Relaxed structures: BiVO4

In BiVO4, a fraction x of the Bi atoms was replaced by In. Every composition used one cell of 12 atoms with 2 of these sites, and the atoms and the lattice relaxed.

InBiV2O8 (I-4m2), unstable to distortion according to a learned potential, relaxed in PBEsol (our DFT code):
{"group": "I-4m2", "cell": {"a": 7.069, "c": 6.338}, "sites": [["Bi", "2a", 0, 0, 0], ["In", "2c", 0, 0.5, 0.25], ["O", "8i", 0, 0.1922, 0.3335], ["O", "8i", 0, 0.3174, 0.9259], ["V", "2b", 0, 0, 0.5], ["V", "2d", 0, 0.5, 0.75]]}

InBiV2O8 (I-4m2), unstable to distortion according to a learned potential, relaxed in r2SCAN+D3(BJ)-ATM (our DFT code):
{"group": "I-4m2", "cell": {"a": 7.049, "c": 6.355}, "sites": [["Bi", "2a", 0, 0, 0], ["In", "2c", 0, 0.5, 0.25], ["O", "8i", 0, 0.1925, 0.334], ["O", "8i", 0, 0.3177, 0.9259], ["V", "2b", 0, 0, 0.5], ["V", "2d", 0, 0.5, 0.75]]}

InBiV2O8 (I-4m2), unstable to distortion according to a learned potential, relaxed in mBEEF (VASP):
{"group": "I-4m2", "cell": {"a": 7.083, "c": 6.381}, "sites": [["Bi", "2a", 0, 0, 0], ["In", "2c", 0, 0.5, 0.25], ["O", "8i", 0, 0.1916, 0.3344], ["O", "8i", 0, 0.3178, 0.9248], ["V", "2b", 0, 0, 0.5], ["V", "2d", 0, 0.5, 0.75]]}

InBiV2O8 (I-4m2), unstable to distortion according to a learned potential, relaxed in HSE06 (VASP):
{"group": "I-4m2", "cell": {"a": 7.07, "c": 6.35}, "sites": [["Bi", "2a", 0, 0, 0], ["In", "2c", 0, 0.5, 0.25], ["O", "8i", 0, 0.1911, 0.3347], ["O", "8i", 0, 0.3184, 0.9246], ["V", "2b", 0, 0, 0.5], ["V", "2d", 0, 0.5, 0.75]]}

InBiV2O8 (I-4m2), unstable to distortion according to a learned potential, relaxed in LDA+U (SIESTA):
{"group": "I-4m2", "cell": {"a": 7.049, "c": 6.342}, "sites": [["Bi", "2a", 0, 0, 0], ["In", "2c", 0, 0.5, 0.25], ["O", "8i", 0, 0.193, 0.333], ["O", "8i", 0, 0.3184, 0.9283], ["V", "2b", 0, 0, 0.5], ["V", "2d", 0, 0.5, 0.75]]}

InVO4 (I41/amd), unstable to distortion according to a learned potential, relaxed in r2SCAN (our DFT code):
{"group": "I4_1/amd", "origin": 2, "cell": {"a": 6.807, "c": 6.33}, "sites": [["In", "4b", 0, 0.25, 0.375], ["O", "16h", 0, 0.0551, 0.7051], ["V", "4a", 0, 0.25, 0.875]]}

InVO4 (I41/amd), unstable to distortion according to a learned potential, relaxed in r2SCAN+D3(BJ)-ATM (our DFT code):
{"group": "I4_1/amd", "origin": 2, "cell": {"a": 6.796, "c": 6.316}, "sites": [["In", "4b", 0, 0.25, 0.375], ["O", "16h", 0, 0.055, 0.7049], ["V", "4a", 0, 0.25, 0.875]]}

InVO4 (I41/amd), unstable to distortion according to a learned potential, relaxed in HSE06 (VASP):
{"group": "I4_1/amd", "origin": 2, "cell": {"a": 6.799, "c": 6.336}, "sites": [["In", "4b", 0, 0.25, 0.375], ["O", "16h", 0, 0.0553, 0.7068], ["V", "4a", 0, 0.25, 0.875]]}

InVO4 (I41/amd), unstable to distortion according to a learned potential, relaxed in LDA+U (SIESTA):
{"group": "I4_1/amd", "origin": 2, "cell": {"a": 6.775, "c": 6.314}, "sites": [["In", "4b", 0, 0.25, 0.375], ["O", "16h", 0, 0.0545, 0.7034], ["V", "4a", 0, 0.25, 0.875]]}
